Relaxed structures: Zn5S2SeTe2

A uniaxial stress strained Zn5S2SeTe2 along [1-100]. Positive strain is tensile. Indices refer to the conventional cell of the ordered crystal (R3m). The atoms and the rest of the lattice relaxed, so that the only stress is the imposed one.

Zn5S2SeTe2 (R3m), +0.5% uniaxial strain along [1-100], relaxed in HSE06:
{"group": "Cm", "cell": {"a": 7.108, "b": 4.076, "c": 16.837, "beta": 98.07}, "sites": [["S", "2a", 0.2115, 0, 0.635], ["S", "2a", 0.4828, 0, 0.4534], ["Se", "2a", 0.0884, 0, 0.2659], ["Te", "2a", 0.188, 0.5, 0.0588], ["Te", "2a", 0.4469, 0.5, 0.8383], ["Zn", "2a", 0.031, 0.5, 0.5946], ["Zn", "2a", 0.1369, 0, 0.4142], ["Zn", "2a", 0.24, 0.5, 0.2182], ["Zn", "2a", 0.2583, 0, 0.7754], ["Zn", "2a", 0.4995, 0.5, 0.9961]]}

Zn5S2SeTe2 (R3m), +0.5% uniaxial strain along [1-100], relaxed in PBEsol:
{"group": "Cm", "cell": {"a": 7.018, "b": 4.024, "c": 16.632, "beta": 98.07}, "sites": [["S", "2a", 0.0173, 0.5, 0.5467], ["S", "2a", 0.2886, 0.5, 0.3653], ["Se", "2a", 0.4116, 0.5, 0.7339], ["Te", "2a", 0.053, 0, 0.1616], ["Te", "2a", 0.3118, 0, 0.941], ["Zn", "2a", 0.0006, 0, 0.0042], ["Zn", "2a", 0.2419, 0.5, 0.2251], ["Zn", "2a", 0.26, 0, 0.7817], ["Zn", "2a", 0.3629, 0.5, 0.5854], ["Zn", "2a", 0.469, 0, 0.4051]]}

Zn5S2SeTe2 (R3m), +0.5% uniaxial strain along [1-100], relaxed in r2SCAN:
{"group": "Cm", "cell": {"a": 7.07, "b": 4.054, "c": 16.736, "beta": 98.08}, "sites": [["S", "2a", 0.0173, 0.5, 0.5466], ["S", "2a", 0.2886, 0.5, 0.3651], ["Se", "2a", 0.4116, 0.5, 0.734], ["Te", "2a", 0.0531, 0, 0.1618], ["Te", "2a", 0.3119, 0, 0.9412], ["Zn", "2a", 0.0005, 0, 0.004], ["Zn", "2a", 0.2418, 0.5, 0.2248], ["Zn", "2a", 0.26, 0, 0.7817], ["Zn", "2a", 0.3631, 0.5, 0.5856], ["Zn", "2a", 0.469, 0, 0.4052]]}

Zn5S2SeTe2 (R3m), +1% uniaxial strain along [1-100], relaxed in HSE06:
{"group": "Cm", "cell": {"a": 7.144, "b": 4.069, "c": 16.822, "beta": 98.1}, "sites": [["S", "2a", 0.2112, 0, 0.6349], ["S", "2a", 0.4813, 0, 0.4533], ["Se", "2a", 0.0882, 0, 0.2658], ["Te", "2a", 0.1897, 0.5, 0.0587], ["Te", "2a", 0.4476, 0.5, 0.8382], ["Zn", "2a", 0.0003, 0, 0.9962], ["Zn", "2a", 0.0305, 0.5, 0.5947], ["Zn", "2a", 0.1358, 0, 0.4143], ["Zn", "2a", 0.2405, 0.5, 0.2183], ["Zn", "2a", 0.2581, 0, 0.7755]]}

Zn5S2SeTe2 (R3m), +1% uniaxial strain along [1-100], relaxed in PBEsol:
{"group": "Cm", "cell": {"a": 7.053, "b": 4.017, "c": 16.616, "beta": 98.1}, "sites": [["S", "2a", 0.2113, 0, 0.6346], ["S", "2a", 0.481, 0, 0.4532], ["Se", "2a", 0.0881, 0, 0.266], ["Te", "2a", 0.1899, 0.5, 0.0589], ["Te", "2a", 0.4477, 0.5, 0.8383], ["Zn", "2a", 0.0003, 0, 0.9959], ["Zn", "2a", 0.0305, 0.5, 0.5949], ["Zn", "2a", 0.1359, 0, 0.4147], ["Zn", "2a", 0.2406, 0.5, 0.2184], ["Zn", "2a", 0.258, 0, 0.775]]}

Zn5S2SeTe2 (R3m), +1% uniaxial strain along [1-100], relaxed in r2SCAN:
{"group": "Cm", "cell": {"a": 7.105, "b": 4.047, "c": 16.721, "beta": 98.11}, "sites": [["S", "2a", 0.0189, 0.5, 0.5467], ["S", "2a", 0.2888, 0.5, 0.3651], ["Se", "2a", 0.4118, 0.5, 0.7341], ["Te", "2a", 0.0524, 0, 0.1619], ["Te", "2a", 0.3101, 0, 0.9413], ["Zn", "2a", 0.2419, 0.5, 0.2247], ["Zn", "2a", 0.2594, 0, 0.7816], ["Zn", "2a", 0.3643, 0.5, 0.5856], ["Zn", "2a", 0.4695, 0, 0.4052], ["Zn", "2a", 0.4996, 0.5, 0.0039]]}

Zn5S2SeTe2 (R3m), +1.5% uniaxial strain along [1-100], relaxed in HSE06:
{"group": "Cm", "cell": {"a": 7.179, "b": 4.063, "c": 16.806, "beta": 98.13}, "sites": [["S", "2a", 0.211, 0, 0.6349], ["S", "2a", 0.4797, 0, 0.4532], ["Se", "2a", 0.0879, 0, 0.2657], ["Te", "2a", 0.1913, 0.5, 0.0586], ["Te", "2a", 0.4483, 0.5, 0.8382], ["Zn", "2a", 0.0011, 0, 0.9964], ["Zn", "2a", 0.0301, 0.5, 0.5947], ["Zn", "2a", 0.1347, 0, 0.4144], ["Zn", "2a", 0.2411, 0.5, 0.2184], ["Zn", "2a", 0.258, 0, 0.7756]]}

Zn5S2SeTe2 (R3m), +1.5% uniaxial strain along [1-100], relaxed in PBEsol:
{"group": "Cm", "cell": {"a": 7.088, "b": 4.01, "c": 16.6, "beta": 98.13}, "sites": [["S", "2a", 0.0206, 0.5, 0.5469], ["S", "2a", 0.2889, 0.5, 0.3654], ["Se", "2a", 0.4121, 0.5, 0.7341], ["Te", "2a", 0.0515, 0, 0.1618], ["Te", "2a", 0.3084, 0, 0.9412], ["Zn", "2a", 0.2421, 0.5, 0.2249], ["Zn", "2a", 0.2589, 0, 0.7815], ["Zn", "2a", 0.3652, 0.5, 0.5852], ["Zn", "2a", 0.47, 0, 0.405], ["Zn", "2a", 0.4989, 0.5, 0.004]]}

Zn5S2SeTe2 (R3m), +1.5% uniaxial strain along [1-100], relaxed in r2SCAN:
{"group": "Cm", "cell": {"a": 7.14, "b": 4.04, "c": 16.705, "beta": 98.14}, "sites": [["S", "2a", 0.0205, 0.5, 0.5468], ["S", "2a", 0.289, 0.5, 0.3652], ["Se", "2a", 0.412, 0.5, 0.7342], ["Te", "2a", 0.0516, 0, 0.162], ["Te", "2a", 0.3085, 0, 0.9414], ["Zn", "2a", 0.242, 0.5, 0.2246], ["Zn", "2a", 0.2588, 0, 0.7815], ["Zn", "2a", 0.3654, 0.5, 0.5855], ["Zn", "2a", 0.47, 0, 0.4052], ["Zn", "2a", 0.4988, 0.5, 0.0038]]}

Zn5S2SeTe2 (R3m), +1.5% uniaxial strain along [1-100], other dimensions held, relaxed in HSE06:
{"group": "Cm", "cell": {"a": 7.179, "b": 4.084, "c": 16.857, "beta": 98.16}, "sites": [["S", "2a", 0.019, 0.5, 0.5467], ["S", "2a", 0.2887, 0.5, 0.365], ["Se", "2a", 0.4119, 0.5, 0.7343], ["Te", "2a", 0.0522, 0, 0.1619], ["Te", "2a", 0.31, 0, 0.9415], ["Zn", "2a", 0.2418, 0.5, 0.2243], ["Zn", "2a", 0.2595, 0, 0.7817], ["Zn", "2a", 0.3645, 0.5, 0.5857], ["Zn", "2a", 0.4695, 0, 0.4053], ["Zn", "2a", 0.4995, 0.5, 0.0036]]}

Zn5S2SeTe2 (R3m), +1.5% uniaxial strain along [1-100], other dimensions held, relaxed in PBEsol:
{"group": "Cm", "cell": {"a": 7.088, "b": 4.032, "c": 16.652, "beta": 98.16}, "sites": [["S", "2a", 0.2113, 0, 0.6348], ["S", "2a", 0.4808, 0, 0.4532], ["Se", "2a", 0.088, 0, 0.2659], ["Te", "2a", 0.1902, 0.5, 0.0587], ["Te", "2a", 0.4479, 0.5, 0.8382], ["Zn", "2a", 0.0004, 0, 0.996], ["Zn", "2a", 0.0305, 0.5, 0.595], ["Zn", "2a", 0.1356, 0, 0.4147], ["Zn", "2a", 0.2406, 0.5, 0.2184], ["Zn", "2a", 0.2581, 0, 0.7752]]}

Zn5S2SeTe2 (R3m), +1.5% uniaxial strain along [1-100], other dimensions held, relaxed in r2SCAN:
{"group": "Cm", "cell": {"a": 7.14, "b": 4.062, "c": 16.756, "beta": 98.17}, "sites": [["S", "2a", 0.0191, 0.5, 0.5467], ["S", "2a", 0.2887, 0.5, 0.365], ["Se", "2a", 0.4119, 0.5, 0.7342], ["Te", "2a", 0.0522, 0, 0.162], ["Te", "2a", 0.3099, 0, 0.9415], ["Zn", "2a", 0.2419, 0.5, 0.2245], ["Zn", "2a", 0.2594, 0, 0.7816], ["Zn", "2a", 0.3646, 0.5, 0.5856], ["Zn", "2a", 0.4695, 0, 0.4052], ["Zn", "2a", 0.4995, 0.5, 0.0038]]}
